ZnCu3O4 (P-43m)

ZnCu3O4 was derived from ZnO (F-43m) by replacing 75% of the Zn by Cu in an ordered pattern.

How was it computed?
VASP relaxed the cell in r2SCAN, with PBE PAW potentials (O, Cu, Zn), a 520 eV cutoff, Gaussian smearing of 0.1 eV. That geometry also served for RPA@r2SCAN (VASP). A copy was also relaxed with PBEsol (VASP).

Computing times, on virtual CPUs of a shared Intel Xeon server
Method | k-points | One run
r2SCAN (VASP) | 9×9×9 | not given
r2SCAN (GPAW) | 9×9×9 | 8.8 min on 8 CPUs
PBEsol (VASP) | 9×9×9 | not given
SCAN (GPAW) | 9×9×9 | 5.4 min on 2 CPUs
TM (VASP) | 9×9×9 | not given
RPA@r2SCAN (VASP) | n/a | not given
PBEsol+DMFT (w2dynamics) | 14×14×14 | not given
One run is the wall time to compute the 8-atom cell from scratch, at fixed geometry with those k-points, plus any analysis of its bands, orbitals and charges, which differs between methods. The RPA's time for a cell covers about twenty starts of its program, on the primitive cell and several k-meshes, which count as one run. DMFT's k-points and times are for primitive cells, which can have fewer atoms, and one run covers its bands and all the iterations of its loop.

The RPA's numerical error is about 5 meV per atom in a crystal with a clear gap and 15 in one without (40 in a magnetic metal), or at times three times that, so it doesn't resolve smaller differences. The density of states is a broadened average over interpolated bands, and can be 20% or more from the value at the Fermi level itself.

Where are the atoms?
The crystal is cubic (P-43m). Its primitive cell in extended XYZ format, in Å:
8
Lattice="0 0 -4.4985 0 -4.4985 0 -4.4985 0 0" pbc="T T T"
O -1.129 -1.121 -1.121
O -3.37 -3.378 -1.121
O -3.37 -1.121 -3.378
O -1.129 -3.378 -3.378
Cu 0 0 0
Cu -2.249 -2.249 0
Cu -2.249 0 -2.249
Zn 0 -2.249 -2.249

What does the calculation predict?
Method | Formation energy (eV/atom) | Volume per atom (Å³) | Density of states within 0.4 eV of E_F (states/eV per atom)
r2SCAN | −0.790 | 11.38 | 0.93
PBEsol | −0.692 | 11.30 | 0.94
RPA@r2SCAN | −0.732 | n/a | n/a

It has no band gap in r2SCAN, and the states at the Fermi level are mainly Cu d and O p. The hybrid HSE06 in the program VASP has no result, as it failed a test of convergence. Dynamical mean-field theory (PBEsol+DMFT in w2dynamics; U = 9.4 eV and J = 0.98 eV on Cu d; a static U of 8 eV on O p) describes the paramagnet at 600 K. Such results depend on U and J, and a gap is typically 0.6 eV off. The paramagnet is an insulator, whose gap is set by a wide band with few states. It has a gap of about 2.9 eV and unscreened d moments of up to 0.9 μB.

What is known of its stability?
At 0 K, the machine-learned potential MACE-MPA-0 finds no imaginary vibration in a supercell of 64 atoms. Its r2SCAN energy of mixing from ZnO and CuO in the F-43m structure is +42 meV/atom. In RPA@r2SCAN (VASP), at the r2SCAN geometry, this crystal's energy of mixing from ZnO and CuO in the F-43m structure is 42.2 meV/atom.